Computed properties of Rb4SSe (R-3m)

This crystal was modelled from K4SSe (R-3m) by replacing K by Rb.

Method
We optimised the atoms and lattice with plane-wave PBEsol in Quantum ESPRESSO, keeping the symmetry. We then ran the hybrid HSE06 (VASP) on the result. For comparison we relaxed it with the machine-learned potential PET-OMAD-S+D3(BJ).

Computing times, on virtual CPUs of a shared Intel Xeon server
Method | k-points | One run
PBEsol (Quantum ESPRESSO) | 6×6×6 | 2.2 min on 4 CPUs
r2SCAN (VASP) | 6×6×6 | not given
ωB97X (VASP) | 3×3×3 | not given
HSE06 (VASP) | 3×3×3 | not given
PET-OMAD-S+D3(BJ) | n/a | under 1 s on 1 CPU
One run is the wall time to compute the 6-atom cell from scratch, at fixed geometry with those k-points, plus any analysis of its bands, orbitals and charges, which differs between methods.

The formation energy's elemental references include the S8 molecule.

Structure
The crystal is trigonal (R-3m). Its primitive cell in JSON:
{"lattice_angstrom": [[-5.523, 0.0, 0.0], [2.7615, -4.7831, 0.0], [2.7615, 1.5944, 9.0191]], "species": ["S", "Rb", "Rb", "Rb", "Rb", "Se"], "fractional": [[0.0, 0.5, 0.5], [0.2547, 0.1274, 0.3821], [0.7453, 0.8726, 0.6179], [0.7549, 0.3775, 0.1324], [0.2451, 0.6225, 0.8676], [0.0, 0.0, 0.0]]}

Stability
At 0 K, PBEsol finds no imaginary vibration at the zone centre.

Properties
Band gap (eV): PBEsol gives 1.88, HSE06 gives 2.85
Formation energy (eV/atom): PBEsol gives −1.049, PET-OMAD-S+D3(BJ) gives −1.130
Volume per atom (Å³): PBEsol gives 39.71, PET-OMAD-S+D3(BJ) gives 37.45
Mean static permittivity: PBEsol gives 6.3
Bulk modulus (GPa): PBEsol gives 16, PET-OMAD-S+D3(BJ) gives 19
Harmonic-mean electron mass (m_e): PBEsol gives 0.320

In PBEsol the gap is indirect; the valence edge is mainly Se p and S p; the conduction edge is mainly Rb s. ωB97X typically makes a semiconductor's gap 4.2 eV too wide. The hybrid ωB97X in the program VASP disagrees on the band gap, giving 6.72 eV.